Relaxed structures: ZrSSe

In a sheet of ZrSSe, a fraction x of the S atoms was replaced by Te. Every composition used one cell of 12 atoms with 4 of these sites, and the atoms and the in-plane lattice relaxed.

A sheet of Zr4TeS3Se4, relaxed in PBE (Quantum ESPRESSO):
12
Lattice="7.5517 0 0 -3.7758 6.5399 0 0 0 16.1013" pbc="T T F"
Se 0 0.025 6.526
Se 3.776 0 6.502
Se -1.867 3.258 6.526
Se 1.867 3.258 6.526
Zr 1.919 1.072 8.116
Zr 5.633 1.072 8.116
Zr 0 4.396 8.116
Zr 3.776 4.36 8.147
S 3.776 2.193 9.502
S -1.9 5.443 9.502
S 1.9 5.443 9.502
Te 0 2.18 10.029

A sheet of Zr2TeSSe2, relaxed in PBE (Quantum ESPRESSO):
12
Lattice="7.59 0 0 -3.795 6.5969 0 0 0 16.155" pbc="T T F"
Se 0 0.021 6.502
Se 3.795 0.021 6.502
Se 1.898 3.274 6.547
Se 5.693 3.274 6.547
Zr 1.898 1.058 8.079
Zr 5.693 1.058 8.079
Zr 0 4.446 8.111
Zr 3.795 4.446 8.111
S -1.898 5.485 9.475
S 1.898 5.485 9.475
Te 0 2.209 10.006
Te 3.795 2.209 10.006

A sheet of Zr4Te3SSe4, relaxed in PBE (Quantum ESPRESSO):
12
Lattice="7.6809 0 0 -3.8405 6.6519 0 0 0 16.2087" pbc="T T F"
Se 0.023 0.013 6.526
Se 3.818 0.013 6.526
Se 1.92 3.3 6.526
Se -1.92 3.326 6.575
Zr 1.92 1.109 8.053
Zr 5.761 1.058 8.073
Zr 0.044 4.46 8.073
Zr 3.797 4.46 8.073
S 1.92 5.543 9.442
Te -0.01 2.223 9.969
Te 3.85 2.223 9.969
Te -1.92 5.532 9.969

A sheet of ZrTeSe, relaxed in PBE (Quantum ESPRESSO):
12
Lattice="7.7578 0 0 -3.8789 6.7184 0 0 0 16.2624" pbc="T T F"
Se 0 0 6.552
Se 3.879 0 6.552
Se -1.939 3.359 6.552
Se 1.939 3.359 6.552
Zr 1.939 1.12 8.04
Zr 5.818 1.12 8.04
Zr 0 4.479 8.04
Zr 3.879 4.479 8.04
Te 0 2.239 9.934
Te 3.879 2.239 9.934
Te -1.939 5.599 9.934
Te 1.939 5.599 9.934
